Relaxed structures: LuInTa2O8

In LuInTa2O8, one Lu atom in 4 was replaced by Sc, Zr or Hf. All runs used one cell of 48 atoms, in which the atoms and the lattice relaxed.

Sc substituting for Lu in LuInTa2O8 (P2), 1 in 4, relaxed in r2SCAN:
{"group": "C2", "cell": {"a": 14.008, "b": 11.519, "c": 9.81, "beta": 132.42}, "sites": [["In", "4c", 0.2491, 0.2821, 0.2498], ["In", "4c", 0.2492, 0.2855, 0.7493], ["Lu", "2a", 0, 0.9731, 0], ["Lu", "2b", 0, 0.4718, 0.5], ["Lu", "2b", 0, 0.9694, 0.5], ["O", "4c", 0.0736, 0.3172, 0.1923], ["O", "4c", 0.0738, 0.3159, 0.6949], ["O", "4c", 0.0745, 0.8157, 0.1938], ["O", "4c", 0.077, 0.8155, 0.698], ["O", "4c", 0.0907, 0.5711, 0.2322], ["O", "4c", 0.0962, 0.0755, 0.7426], ["O", "4c", 0.0984, 0.5761, 0.7446], ["O", "4c", 0.0998, 0.0755, 0.2477], ["O", "4c", 0.1509, 0.1737, 0.0129], ["O", "4c", 0.1512, 0.6741, 0.5087], ["O", "4c", 0.1549, 0.1747, 0.516], ["O", "4c", 0.1574, 0.6776, 0.0157], ["O", "4c", 0.171, 0.4349, 0.0537], ["O", "4c", 0.1762, 0.4325, 0.5538], ["O", "4c", 0.1768, 0.9326, 0.054], ["O", "4c", 0.1774, 0.9311, 0.5569], ["Sc", "2a", 0, 0.464, 0], ["Ta", "4c", 0.0011, 0.2133, 0.2504], ["Ta", "4c", 0.0022, 0.7136, 0.7544], ["Ta", "4c", 0.2466, 0.5366, 0.4929], ["Ta", "4c", 0.2492, 0.5362, 0.0018]]}

Sc substituting for Lu in LuInTa2O8 (P2), 1 in 4, relaxed in PBEsol:
{"group": "C2", "cell": {"a": 13.985, "b": 11.504, "c": 9.799, "beta": 132.47}, "sites": [["In", "4c", 0.249, 0.2822, 0.2496], ["In", "4c", 0.2492, 0.2854, 0.7493], ["Lu", "2a", 0, 0.9732, 0], ["Lu", "2b", 0, 0.4719, 0.5], ["Lu", "2b", 0, 0.9695, 0.5], ["O", "4c", 0.073, 0.3178, 0.1914], ["O", "4c", 0.0734, 0.3163, 0.6942], ["O", "4c", 0.0741, 0.8161, 0.1931], ["O", "4c", 0.0767, 0.816, 0.6975], ["O", "4c", 0.0903, 0.5711, 0.2317], ["O", "4c", 0.0959, 0.0757, 0.7422], ["O", "4c", 0.0982, 0.5762, 0.7442], ["O", "4c", 0.0996, 0.0756, 0.2474], ["O", "4c", 0.1513, 0.1732, 0.0132], ["O", "4c", 0.1515, 0.6737, 0.509], ["O", "4c", 0.1552, 0.1743, 0.5162], ["O", "4c", 0.1577, 0.6773, 0.0159], ["O", "4c", 0.1704, 0.4348, 0.0535], ["O", "4c", 0.1758, 0.4323, 0.5535], ["O", "4c", 0.1764, 0.9323, 0.0536], ["O", "4c", 0.177, 0.9309, 0.5567], ["Sc", "2a", 0, 0.4643, 0], ["Ta", "4c", 0.0012, 0.2131, 0.2504], ["Ta", "4c", 0.0021, 0.7134, 0.7543], ["Ta", "4c", 0.2465, 0.5366, 0.4927], ["Ta", "4c", 0.2492, 0.5362, 0.0018]]}

Zr substituting for Lu in LuInTa2O8 (P2), 1 in 4, relaxed in r2SCAN:
{"group": "C2", "cell": {"a": 14.01, "b": 11.519, "c": 9.842, "beta": 132.2}, "sites": [["In", "4c", 0.2489, 0.2844, 0.749], ["In", "4c", 0.2492, 0.7795, 0.7471], ["Lu", "2a", 0, 0.9711, 0], ["Lu", "2b", 0, 0.4729, 0.5], ["Lu", "2b", 0, 0.9699, 0.5], ["O", "4c", 0.0712, 0.3183, 0.1886], ["O", "4c", 0.0731, 0.3172, 0.6944], ["O", "4c", 0.0743, 0.8155, 0.1936], ["O", "4c", 0.0759, 0.8172, 0.6976], ["O", "4c", 0.0925, 0.5696, 0.231], ["O", "4c", 0.0973, 0.0769, 0.7417], ["O", "4c", 0.1002, 0.5771, 0.7452], ["O", "4c", 0.1006, 0.076, 0.2455], ["O", "4c", 0.1492, 0.6721, 0.5051], ["O", "4c", 0.1514, 0.1734, 0.0113], ["O", "4c", 0.1543, 0.175, 0.5136], ["O", "4c", 0.1552, 0.6762, 0.0151], ["O", "4c", 0.1704, 0.435, 0.0538], ["O", "4c", 0.176, 0.432, 0.5539], ["O", "4c", 0.1766, 0.932, 0.0528], ["O", "4c", 0.1769, 0.9311, 0.5558], ["Ta", "4c", 0.0005, 0.2127, 0.2514], ["Ta", "4c", 0.003, 0.7142, 0.7544], ["Ta", "4c", 0.2492, 0.5361, 0.498], ["Ta", "4c", 0.2495, 0.0378, 0.9988], ["Zr", "2a", 0, 0.467, 0]]}

Zr substituting for Lu in LuInTa2O8 (P2), 1 in 4, relaxed in PBEsol:
{"group": "C2", "cell": {"a": 13.981, "b": 11.499, "c": 9.833, "beta": 132.24}, "sites": [["In", "4c", 0.2488, 0.2842, 0.7489], ["In", "4c", 0.2494, 0.7792, 0.7472], ["Lu", "2a", 0, 0.9714, 0], ["Lu", "2b", 0, 0.4733, 0.5], ["Lu", "2b", 0, 0.9702, 0.5], ["O", "4c", 0.0701, 0.3192, 0.1874], ["O", "4c", 0.0724, 0.3179, 0.6936], ["O", "4c", 0.0738, 0.8161, 0.1929], ["O", "4c", 0.0754, 0.8179, 0.6971], ["O", "4c", 0.0927, 0.5698, 0.231], ["O", "4c", 0.0974, 0.0773, 0.7413], ["O", "4c", 0.1003, 0.5774, 0.7452], ["O", "4c", 0.1006, 0.0764, 0.2452], ["O", "4c", 0.149, 0.6714, 0.505], ["O", "4c", 0.1514, 0.1728, 0.0112], ["O", "4c", 0.1544, 0.1745, 0.5136], ["O", "4c", 0.1551, 0.6755, 0.0152], ["O", "4c", 0.1697, 0.4349, 0.0535], ["O", "4c", 0.1755, 0.4317, 0.5536], ["O", "4c", 0.176, 0.9316, 0.0522], ["O", "4c", 0.1765, 0.9308, 0.5556], ["Ta", "4c", 0.0006, 0.2126, 0.2515], ["Ta", "4c", 0.0031, 0.7141, 0.7545], ["Ta", "4c", 0.2491, 0.5361, 0.4979], ["Ta", "4c", 0.2495, 0.0377, 0.9986], ["Zr", "2a", 0, 0.4677, 0]]}

Hf substituting for Lu in LuInTa2O8 (P2), 1 in 4, relaxed in r2SCAN:
{"group": "C2", "cell": {"a": 14.01, "b": 11.519, "c": 9.833, "beta": 132.22}, "sites": [["Hf", "2a", 0, 0.4638, 0], ["In", "4c", 0.2488, 0.2854, 0.7488], ["In", "4c", 0.249, 0.7786, 0.7468], ["Lu", "2a", 0, 0.9722, 0], ["Lu", "2b", 0, 0.4734, 0.5], ["Lu", "2b", 0, 0.9689, 0.5], ["O", "4c", 0.0706, 0.3184, 0.1877], ["O", "4c", 0.0727, 0.3173, 0.694], ["O", "4c", 0.074, 0.8158, 0.1929], ["O", "4c", 0.0762, 0.8171, 0.6983], ["O", "4c", 0.0904, 0.5687, 0.2271], ["O", "4c", 0.0968, 0.0768, 0.7409], ["O", "4c", 0.1009, 0.5774, 0.7456], ["O", "4c", 0.1017, 0.0762, 0.2471], ["O", "4c", 0.1484, 0.6718, 0.5032], ["O", "4c", 0.1505, 0.1729, 0.0108], ["O", "4c", 0.1552, 0.1752, 0.5148], ["O", "4c", 0.1569, 0.6771, 0.0161], ["O", "4c", 0.169, 0.4358, 0.0525], ["O", "4c", 0.1756, 0.4323, 0.553], ["O", "4c", 0.1764, 0.9323, 0.0526], ["O", "4c", 0.1774, 0.931, 0.5569], ["Ta", "4c", 0.0008, 0.2123, 0.2523], ["Ta", "4c", 0.0038, 0.7142, 0.7563], ["Ta", "4c", 0.248, 0.5363, 0.4956], ["Ta", "4c", 0.2494, 0.0379, 0.9983]]}

Hf substituting for Lu in LuInTa2O8 (P2), 1 in 4, relaxed in PBEsol:
{"group": "C2", "cell": {"a": 13.983, "b": 11.502, "c": 9.825, "beta": 132.25}, "sites": [["Hf", "2a", 0, 0.4646, 0], ["In", "4c", 0.2487, 0.2852, 0.7488], ["In", "4c", 0.2491, 0.7784, 0.7469], ["Lu", "2a", 0, 0.9725, 0], ["Lu", "2b", 0, 0.4737, 0.5], ["Lu", "2b", 0, 0.9693, 0.5], ["O", "4c", 0.0697, 0.3191, 0.1868], ["O", "4c", 0.0721, 0.3179, 0.6932], ["O", "4c", 0.0735, 0.8163, 0.1922], ["O", "4c", 0.0756, 0.8178, 0.6976], ["O", "4c", 0.0907, 0.5691, 0.2275], ["O", "4c", 0.0968, 0.0772, 0.7406], ["O", "4c", 0.1009, 0.5776, 0.7455], ["O", "4c", 0.1016, 0.0764, 0.2467], ["O", "4c", 0.1483, 0.6712, 0.5034], ["O", "4c", 0.1505, 0.1723, 0.0108], ["O", "4c", 0.1553, 0.1747, 0.5148], ["O", "4c", 0.1568, 0.6764, 0.0161], ["O", "4c", 0.1687, 0.4356, 0.0524], ["O", "4c", 0.1752, 0.432, 0.5527], ["O", "4c", 0.1759, 0.9318, 0.0521], ["O", "4c", 0.177, 0.9307, 0.5566], ["Ta", "4c", 0.0009, 0.2122, 0.2523], ["Ta", "4c", 0.0037, 0.7141, 0.7562], ["Ta", "4c", 0.248, 0.5362, 0.4957], ["Ta", "4c", 0.2493, 0.0378, 0.9982]]}
